Relaxed structures: SiO2

In SiO2, a fraction x of the Si atoms was replaced by Ti. Every composition used one cell of 12 atoms with 4 of these sites, and the atoms and the lattice relaxed.

TiSi3O8 (P3m1), unstable to distortion according to a learned potential, relaxed in HSE06 (VASP):
{"group": "P3m1", "cell": {"a": 5.355, "c": 8.931}, "sites": [["O", "1b", "1/3", "2/3", 0.2706], ["O", "1c", "2/3", "1/3", 0.7423], ["O", "3d", 0.5, 0, 0.5074], ["O", "3d", 0.5067, 0.0133, 0.9874], ["Si", "1b", "1/3", "2/3", 0.4512], ["Si", "1c", "2/3", "1/3", 0.5624], ["Si", "1c", "2/3", "1/3", 0.921], ["Ti", "1b", "1/3", "2/3", 0.0682]]}

TiSiO4 (P63mc), relaxed in HSE06 (VASP):
{"group": "P6_3mc", "cell": {"a": 5.567, "c": 9.08}, "sites": [["O", "2b", "1/3", "2/3", 0.2405], ["O", "6c", 0.0172, 0.5086, 0.0031], ["Si", "2b", "1/3", "2/3", 0.0625], ["Ti", "2b", "1/3", "2/3", 0.4377]]}

Ti3SiO8 (P3m1), unstable to distortion according to a learned potential, relaxed in HSE06 (VASP):
{"group": "P3m1", "cell": {"a": 5.694, "c": 9.423}, "sites": [["O", "1a", 0, 0, 0.7318], ["O", "1c", "2/3", "1/3", 0.2612], ["O", "3d", 0.314, 0.157, 0.5057], ["O", "3d", 0.3332, 0.1666, 0.9961], ["Si", "1a", 0, 0, 0.5597], ["Ti", "1a", 0, 0, 0.9226], ["Ti", "1c", "2/3", "1/3", 0.0687], ["Ti", "1c", "2/3", "1/3", 0.4507]]}

Ti3SiO8 (P3m1), unstable to distortion according to a learned potential, relaxed in PBEsol (Quantum ESPRESSO):
{"group": "P3m1", "cell": {"a": 5.714, "c": 9.45}, "sites": [["O", "1a", 0, 0, 0.7321], ["O", "1c", "2/3", "1/3", 0.2611], ["O", "3d", 0.3144, 0.1572, 0.5054], ["O", "3d", 0.3332, 0.1666, 0.9963], ["Si", "1a", 0, 0, 0.5596], ["Ti", "1a", 0, 0, 0.9229], ["Ti", "1c", "2/3", "1/3", 0.0688], ["Ti", "1c", "2/3", "1/3", 0.4505]]}

Ti3SiO8 (P3m1), unstable to distortion according to a learned potential, relaxed in r2SCAN (VASP):
{"group": "P3m1", "cell": {"a": 5.717, "c": 9.464}, "sites": [["O", "1a", 0, 0, 0.7311], ["O", "1c", "2/3", "1/3", 0.2616], ["O", "3d", 0.3132, 0.1566, 0.5058], ["O", "3d", 0.3333, 0.1666, 0.9959], ["Si", "1a", 0, 0, 0.5596], ["Ti", "1a", 0, 0, 0.9221], ["Ti", "1c", "2/3", "1/3", 0.0691], ["Ti", "1c", "2/3", "1/3", 0.4512]]}

TiO2 (P63/mmc), relaxed in HSE06 (VASP):
{"group": "P6_3/mmc", "cell": {"a": 5.884, "c": 9.597}, "sites": [["O", "2c", "1/3", "2/3", 0.25], ["O", "6g", 0, 0.5, 0], ["Ti", "4f", "1/3", "2/3", 0.0623]]}
